Orthorhombic Sr2NiF6 from first principles

The starting structure is that of Sr2CuF6 (Cmce), with Cu replaced by Ni.

Method
VASP relaxed the atoms and the lattice in PBE+U, with PBE PAW potentials (F, Ni_pv, Sr_sv), a 520 eV cutoff, Gaussian smearing of 0.05 eV, U = 6.2 eV on Ni d and 4×4×4 k-points along the computed cell's own vectors. r2SCAN was run once at that geometry, with no U, from the same starting spins. The spins are collinear and spin–orbit coupling is left out, so no moment has an orbital part. An atom's moment is the part within a sphere round it, so the atoms' moments needn't add up to the cell's. In a test, such moments on V to Ni lay typically 0.2 to 0.4 μB from measured ordered moments. In a test, a search of spin orders like the one below ended with antiparallel spins for three in four known antiferromagnets, and with parallel ones for seven in eight ferromagnets.

Computing times, on virtual CPUs of a shared Intel Xeon server
Method | k-points | Work | Runs | Total CPU time
PBE+U (VASP) | 4×4×4 | 1 cell of 18 atoms, relaxed | 3 | 5 h
r2SCAN (VASP) | 4×4×4 | 1 cell of 18 atoms, fixed geometry | 1 | 2.2 h
A total includes any relaxation, mostly from another method's geometry, and further runs for band edges, spin states, other properties or references, whose cells and meshes can differ.

The PBE+U formation energy is against the pure elements, each relaxed by the same method but with no U on Ni. It includes the fitted corrections of Wang et al. (2021) that the Materials Project uses: −0.462 eV for each F and −2.541 eV for each Ni. In a test on known compounds, such values lay typically 0.05 eV per atom from measured enthalpies, and over 0.18 in one case of ten. It doesn't show whether the crystal is stable against other compounds.

Structure
The crystal is orthorhombic, Cmce (No. 64), with a = 16.817 Å, b = 5.749 Å, c = 5.745 Å. These and the sites are of the conventional cell, and the computed one has 18 atoms.

Element | Site | Position | Spin moment in PBE+U (μB) | Spin moment in r2SCAN (μB)
F | 16g | 0.0797, 0.3237, 0.1768 | 0.03 | 0.04
F | 8e | 1/4, 0.2435, 1/4 | 0.00 | 0.00
Ni | 4b | 0, 0, 1/2 | 1.84 | 1.77
Sr | 8d | 0.1623, 0, 0 | 0.00 | 0.00

Results
Property | Method and value
Net spin moment of the 18-atom cell | PBE+U gives 4.00 μB, r2SCAN gives 4.00 μB
Formation energy | PBE+U gives −3.553 eV/atom
Volume | PBE+U gives 15.43 Å³ per atom

In PBE+U the state given has parallel spins, and a gap at the computed k-points. Its spins started with sizes of 3 μB on Ni. The crystal was first relaxed from a start with parallel spins, and one other pattern of signs was then tried at that geometry. The first state is the one given. The other had antiparallel spins that cancel, and lay 860 meV per atom of Ni above it. An order that wasn't tried may lie lower. The relaxation kept the symmetry of the atoms and their starting spins. Any distortions of under 0.02 Å were then averaged out.